Relaxed structures: SrInP

One point defect at a time was put into SrInP: P vacancy; Sr vacancy; In vacancy. The perfect cell has 27 atoms. Its lattice was held, and the atoms relaxed.

SrInP (P3m1), relaxed in PBEsol:
{"group": "P3m1", "cell": {"a": 4.147, "c": 5.547}, "sites": [["In", "1b", "1/3", "2/3", 0.462], ["P", "1c", "2/3", "1/3", 0.6877], ["Sr", "1a", 0, 0, 0.0012]]}

SrInP (P3m1), relaxed in r2SCAN+rVV10:
{"group": "P3m1", "cell": {"a": 4.171, "c": 5.594}, "sites": [["In", "1b", "1/3", "2/3", 0.462], ["P", "1c", "2/3", "1/3", 0.6863], ["Sr", "1a", 0, 0, 0.0025]]}

A neutral P vacancy in SrInP (P3m1), 27-atom cell, spin-polarized, relaxed in r2SCAN:
{"group": "R3m", "cell": {"a": 12.569, "c": 16.91}, "sites": [["In", "9b", 0.1013, 0.2027, 0.9363], ["In", "9b", 0.1081, 0.554, 0.2633], ["In", "9b", 0.1104, 0.2207, 0.266], ["P", "3a", 0, 0, 0.3417], ["P", "3a", 0, 0, 0.6691], ["P", "18c", 0.0009, 0.3305, 0.005], ["Sr", "9b", 0.2188, 0.4376, 0.7833], ["Sr", "9b", 0.2211, 0.1106, 0.7752], ["Sr", "9b", 0.2213, 0.4426, 0.1108]]}

A neutral P vacancy in SrInP (P3m1), 27-atom cell, spin-polarized, relaxed in PBEsol:
{"group": "R3m", "cell": {"a": 12.441, "c": 16.64}, "sites": [["In", "9b", 0.0946, 0.1892, 0.6047], ["In", "9b", 0.1043, 0.5521, 0.9284], ["In", "9b", 0.1091, 0.5546, 0.6002], ["P", "3a", 0, 0, 0.0069], ["P", "3a", 0, 0, 0.33], ["P", "18c", 0.0009, 0.3274, 0.6711], ["Sr", "9b", 0.2175, 0.435, 0.4557], ["Sr", "9b", 0.2202, 0.1101, 0.439], ["Sr", "9b", 0.221, 0.4421, 0.777]]}

A neutral P vacancy in SrInP (P3m1), 27-atom cell, spin-polarized, relaxed in r2SCAN+rVV10:
{"group": "R3m", "cell": {"a": 12.513, "c": 16.781}, "sites": [["In", "9b", 0.0992, 0.1984, 0.9366], ["In", "9b", 0.1068, 0.5534, 0.2624], ["In", "9b", 0.1105, 0.221, 0.266], ["P", "3a", 0, 0, 0.3417], ["P", "3a", 0, 0, 0.667], ["P", "18c", 0.001, 0.3297, 0.0045], ["Sr", "9b", 0.2183, 0.4366, 0.7853], ["Sr", "9b", 0.2209, 0.1104, 0.7746], ["Sr", "9b", 0.2212, 0.4424, 0.1115]]}

A neutral Sr vacancy in SrInP (P3m1), 27-atom cell, spin-polarized, relaxed in r2SCAN:
{"group": "R3m", "cell": {"a": 12.569, "c": 16.91}, "sites": [["In", "9b", 0.2192, 0.1096, 0.8209], ["In", "9b", 0.2209, 0.1105, 0.4892], ["In", "9b", 0.2218, 0.1109, 0.156], ["P", "9b", 0.1103, 0.5552, 0.5614], ["P", "9b", 0.1105, 0.5553, 0.8956], ["P", "9b", 0.1106, 0.5553, 0.2233], ["Sr", "3a", 0, 0, 0.001], ["Sr", "3a", 0, 0, 0.3358], ["Sr", "18c", 0.0007, 0.3269, 0.6683]]}

A neutral Sr vacancy in SrInP (P3m1), 27-atom cell, spin-polarized, relaxed in PBEsol:
{"group": "R3m", "cell": {"a": 12.441, "c": 16.64}, "sites": [["In", "9b", 0.2195, 0.1097, 0.8202], ["In", "9b", 0.2212, 0.1106, 0.1556], ["In", "9b", 0.2213, 0.1107, 0.4888], ["P", "9b", 0.1102, 0.5551, 0.5613], ["P", "9b", 0.1105, 0.5553, 0.8961], ["P", "9b", 0.1111, 0.2222, 0.5575], ["Sr", "3a", 0, 0, 0.0007], ["Sr", "3a", 0, 0, 0.3362], ["Sr", "18c", 0.0009, 0.3277, 0.6684]]}

A neutral Sr vacancy in SrInP (P3m1), 27-atom cell, spin-polarized, relaxed in r2SCAN+rVV10:
{"group": "R3m", "cell": {"a": 12.513, "c": 16.781}, "sites": [["In", "9b", 0.2181, 0.1091, 0.8204], ["In", "9b", 0.2215, 0.1108, 0.4886], ["In", "9b", 0.2219, 0.111, 0.1558], ["P", "9b", 0.1103, 0.5552, 0.5615], ["P", "9b", 0.1107, 0.5554, 0.8955], ["P", "9b", 0.1107, 0.5554, 0.2227], ["Sr", "3a", 0, 0, 0.0021], ["Sr", "3a", 0, 0, 0.3367], ["Sr", "18c", 0.0008, 0.3268, 0.6689]]}

A neutral In vacancy in SrInP (P3m1), 27-atom cell, relaxed in r2SCAN:
{"group": "R3m", "cell": {"a": 12.569, "c": 16.91}, "sites": [["In", "3a", 0, 0, 0.037], ["In", "3a", 0, 0, 0.3851], ["In", "18c", 0.0167, 0.3464, 0.0454], ["P", "9b", 0.2165, 0.4329, 0.4452], ["P", "9b", 0.2167, 0.1084, 0.4645], ["P", "9b", 0.2218, 0.1109, 0.1072], ["Sr", "9b", 0.1013, 0.5507, 0.2348], ["Sr", "9b", 0.1087, 0.2175, 0.2206], ["Sr", "9b", 0.1095, 0.219, 0.8772]]}

A neutral In vacancy in SrInP (P3m1), 27-atom cell, relaxed in PBEsol:
{"group": "R3m", "cell": {"a": 12.441, "c": 16.64}, "sites": [["In", "3a", 0, 0, 0.0339], ["In", "3a", 0, 0, 0.3862], ["In", "18c", 0.0219, 0.3507, 0.0451], ["P", "9b", 0.2148, 0.1074, 0.4688], ["P", "9b", 0.2167, 0.4334, 0.4446], ["P", "9b", 0.2219, 0.4437, 0.7698], ["Sr", "9b", 0.0997, 0.5499, 0.2392], ["Sr", "9b", 0.1077, 0.2155, 0.2185], ["Sr", "9b", 0.1102, 0.2204, 0.8764]]}

A neutral In vacancy in SrInP (P3m1), 27-atom cell, relaxed in r2SCAN+rVV10:
{"group": "R3m", "cell": {"a": 12.513, "c": 16.781}, "sites": [["In", "3a", 0, 0, 0.0347], ["In", "3a", 0, 0, 0.3862], ["In", "18c", 0.0203, 0.3484, 0.045], ["P", "9b", 0.2156, 0.1078, 0.4671], ["P", "9b", 0.2164, 0.4329, 0.4433], ["P", "9b", 0.222, 0.111, 0.1047], ["Sr", "9b", 0.1002, 0.5501, 0.2387], ["Sr", "9b", 0.108, 0.2161, 0.2204], ["Sr", "9b", 0.1097, 0.2194, 0.8763]]}
